Relaxed structures: TaNbP2

Biaxial strain was applied to TaNbP2 in the (010) plane. Positive strain is tensile. Indices refer to the conventional cell of the ordered crystal (Imm2). On the tetragonal axes of the simpler crystal in which Nb and Ta aren't told apart, (010) is of the type {100}. The atoms and the rest of the lattice relaxed, so that the only stress is the imposed one.

TaNbP2 (Imm2), relaxed in LDA (VASP):
{"group": "Imm2", "cell": {"a": 3.294, "b": 3.307, "c": 11.249}, "sites": [["Nb", "2b", 0, 0.5, 0.7502], ["P", "2a", 0, 0, 0.0825], ["P", "2b", 0, 0.5, 0.3327], ["Ta", "2a", 0, 0, 0.4998]]}

TaNbP2 (Imm2), -1% biaxial strain in the (010) plane, relaxed in LDA (VASP):
{"group": "Imm2", "cell": {"a": 3.261, "b": 3.336, "c": 11.136}, "sites": [["Nb", "2b", 0, 0.5, 0.7506], ["P", "2a", 0, 0, 0.082], ["P", "2b", 0, 0.5, 0.3327], ["Ta", "2a", 0, 0, 0.4999]]}

TaNbP2 (Imm2), -0.5% biaxial strain in the (010) plane, relaxed in LDA (VASP):
{"group": "Imm2", "cell": {"a": 3.278, "b": 3.321, "c": 11.193}, "sites": [["Nb", "2b", 0, 0.5, 0.7505], ["P", "2a", 0, 0, 0.0822], ["P", "2b", 0, 0.5, 0.3327], ["Ta", "2a", 0, 0, 0.4999]]}

TaNbP2 (Imm2), +0.5% biaxial strain in the (010) plane, relaxed in LDA (VASP):
{"group": "Imm2", "cell": {"a": 3.294, "b": 3.311, "c": 11.305}, "sites": [["Nb", "2b", 0, 0.5, 0.7501], ["P", "2a", 0, 0, 0.9172], ["P", "2b", 0, 0.5, 0.1673], ["Ta", "2a", 0, 0, 0.5001]]}

TaNbP2 (Imm2), +1% biaxial strain in the (010) plane, relaxed in LDA (VASP):
{"group": "Imm2", "cell": {"a": 3.279, "b": 3.327, "c": 11.361}, "sites": [["Nb", "2b", 0, 0.5, 0.7504], ["P", "2a", 0, 0, 0.917], ["P", "2b", 0, 0.5, 0.1673], ["Ta", "2a", 0, 0, 0.5]]}

TaNbP2 (Imm2), +1% biaxial strain in the (010) plane, other dimensions held, relaxed in LDA (VASP):
{"group": "Imm2", "cell": {"a": 3.308, "b": 3.327, "c": 11.361}, "sites": [["Nb", "2b", 0, 0.5, 0.7502], ["P", "2a", 0, 0, 0.9172], ["P", "2b", 0, 0.5, 0.1672], ["Ta", "2a", 0, 0, 0.5001]]}
